Computed properties of ZrPtS2Te2 (Cm)

This crystal was modelled from SnPtS2Te2 (Cm; itself made from SnS2 by substitution) by replacing Sn by Zr.

Method
We optimised the atoms and lattice with plane-wave PBEsol in VASP, keeping the symmetry. For comparison we relaxed it with the machine-learned potential PET-MAD-S 1.6.

Computing times, on virtual CPUs of a shared server
Method | k-points | One run
PBEsol (VASP) | 5×5×5 | 4.2 min on 2 CPUs
PET-MAD-S 1.6 | n/a | under 1 s on 1 CPU
One run is the wall time to compute the 12-atom cell from scratch, at fixed geometry with those k-points, plus any analysis of its bands, orbitals and charges, which differs between methods.

The density of states is a broadened average over interpolated bands, and can be 20% or more from the value at the Fermi level itself. The formation energy's elemental references include the S8 molecule.

Structure
The crystal is monoclinic (Cm). Its primitive cell in extended XYZ format, in Å:
12
Lattice="-6.0882 -3.8378 0.1792 -6.0882 3.8378 0.1792 4.2242 0 -6.2135" pbc="T T T"
S -1.697 0 -3.492
S -5.053 1.804 -3.615
S -5.053 -1.804 -3.615
S -8.448 0 -3.69
Zr -3.788 0 -4.675
Zr -6.435 0 -2.371
Te -3.833 0 -0.727
Te -10.047 0 -0.733
Te -6.969 -2.009 -0.438
Te -6.969 2.009 -0.438
Pt -2.91 -1.881 -2.383
Pt -2.91 1.881 -2.383

Stability
At 0 K, PET-MAD-S 1.6 finds no imaginary vibration at the zone centre.

Properties
Formation energy (eV/atom): PBEsol gives −0.754, PET-MAD-S 1.6 gives −0.881
Volume per atom (Å³): PBEsol gives 23.71, PET-MAD-S 1.6 gives 25.56
Bulk modulus (GPa): PET-MAD-S 1.6 gives 37
Density of states within 0.4 eV of E_F (states/eV per atom): PBEsol gives 0.27

It has no band gap in PBEsol, and the states at the Fermi level are mainly Te p and Pt d.